Relaxed structures: Li3Bi

A uniaxial stress strained Li3Bi along [111]. Positive strain is tensile. The atoms and the rest of the lattice relaxed, so that the only stress is the imposed one.

Li3Bi (Fm-3m), relaxed in revPBE (ABINIT):
{"group": "Fm-3m", "cell": {"a": 6.805}, "sites": [["Bi", "4a", 0, 0, 0], ["Li", "4b", 0, 0, 0.5], ["Li", "8c", 0.25, 0.25, 0.25]]}

Li3Bi (Fm-3m), relaxed in PBE+D3(BJ) (SIESTA):
{"group": "Fm-3m", "cell": {"a": 6.561}, "sites": [["Bi", "4a", 0, 0, 0], ["Li", "4b", 0, 0, 0.5], ["Li", "8c", 0.25, 0.25, 0.25]]}

Li3Bi (Fm-3m), -0.75% uniaxial strain along [111], relaxed in PBEsol (VASP):
{"group": "R-3m", "cell": {"a": 4.699, "c": 11.423}, "sites": [["Bi", "3a", 0, 0, 0], ["Li", "3b", 0, 0, 0.5], ["Li", "6c", 0, 0, 0.2499]]}

Li3Bi (Fm-3m), -0.75% uniaxial strain along [111], relaxed in r2SCAN (GPAW):
{"group": "R-3m", "cell": {"a": 4.753, "c": 11.555}, "sites": [["Bi", "3a", 0, 0, 0], ["Li", "3b", 0, 0, 0.5], ["Li", "6c", 0, 0, 0.2498]]}

Li3Bi (Fm-3m), -0.75% uniaxial strain along [111], relaxed in PBE+D3(BJ) (SIESTA):
{"group": "R-3m", "cell": {"a": 4.639, "c": 11.279}, "sites": [["Bi", "3a", 0, 0, 0], ["Li", "3b", 0, 0, 0.5], ["Li", "6c", 0, 0, 0.2501]]}

Li3Bi (Fm-3m), -1.5% uniaxial strain along [111], relaxed in PBEsol (VASP):
{"group": "R-3m", "cell": {"a": 4.699, "c": 11.337}, "sites": [["Bi", "3a", 0, 0, 0], ["Li", "3b", 0, 0, 0.5], ["Li", "6c", 0, 0, 0.2499]]}

Li3Bi (Fm-3m), -1.5% uniaxial strain along [111], relaxed in r2SCAN (GPAW):
{"group": "R-3m", "cell": {"a": 4.753, "c": 11.468}, "sites": [["Bi", "3a", 0, 0, 0], ["Li", "3b", 0, 0, 0.5], ["Li", "6c", 0, 0, 0.2498]]}

Li3Bi (Fm-3m), -1.5% uniaxial strain along [111], relaxed in PBE+D3(BJ) (SIESTA):
{"group": "R-3m", "cell": {"a": 4.639, "c": 11.194}, "sites": [["Bi", "3a", 0, 0, 0], ["Li", "3b", 0, 0, 0.5], ["Li", "6c", 0, 0, 0.25]]}

Li3Bi (Fm-3m), -2.25% uniaxial strain along [111], relaxed in PBEsol (VASP):
{"group": "R-3m", "cell": {"a": 4.7, "c": 11.251}, "sites": [["Bi", "3a", 0, 0, 0], ["Li", "3b", 0, 0, 0.5], ["Li", "6c", 0, 0, 0.25]]}

Li3Bi (Fm-3m), -2.25% uniaxial strain along [111], relaxed in revPBE (ABINIT):
{"group": "R-3m", "cell": {"a": 4.814, "c": 11.522}, "sites": [["Bi", "3a", 0, 0, 0], ["Li", "3b", 0, 0, 0.5], ["Li", "6c", 0, 0, 0.2498]]}

Li3Bi (Fm-3m), -2.25% uniaxial strain along [111], relaxed in r2SCAN (GPAW):
{"group": "R-3m", "cell": {"a": 4.754, "c": 11.381}, "sites": [["Bi", "3a", 0, 0, 0], ["Li", "3b", 0, 0, 0.5], ["Li", "6c", 0, 0, 0.2497]]}

Li3Bi (Fm-3m), -2.25% uniaxial strain along [111], relaxed in PBE+D3(BJ) (SIESTA):
{"group": "R-3m", "cell": {"a": 4.64, "c": 11.109}, "sites": [["Bi", "3a", 0, 0, 0], ["Li", "3b", 0, 0, 0.5], ["Li", "6c", 0, 0, 0.2501]]}

Li3Bi (Fm-3m), -2.25% uniaxial strain along [111], other dimensions held, relaxed in PBEsol (VASP):
{"group": "R-3m", "cell": {"a": 4.699, "c": 11.251}, "sites": [["Bi", "3a", 0, 0, 0], ["Li", "3b", 0, 0, 0.5], ["Li", "6c", 0, 0, 0.25]]}

Li3Bi (Fm-3m), -2.25% uniaxial strain along [111], other dimensions held, relaxed in r2SCAN (GPAW):
{"group": "R-3m", "cell": {"a": 4.753, "c": 11.381}, "sites": [["Bi", "3a", 0, 0, 0], ["Li", "3b", 0, 0, 0.5], ["Li", "6c", 0, 0, 0.2497]]}

Li3Bi (Fm-3m), -2.25% uniaxial strain along [111], other dimensions held, relaxed in PBE+D3(BJ) (SIESTA):
{"group": "R-3m", "cell": {"a": 4.64, "c": 11.109}, "sites": [["Bi", "3a", 0, 0, 0], ["Li", "3b", 0, 0, 0.5], ["Li", "6c", 0, 0, 0.2501]]}
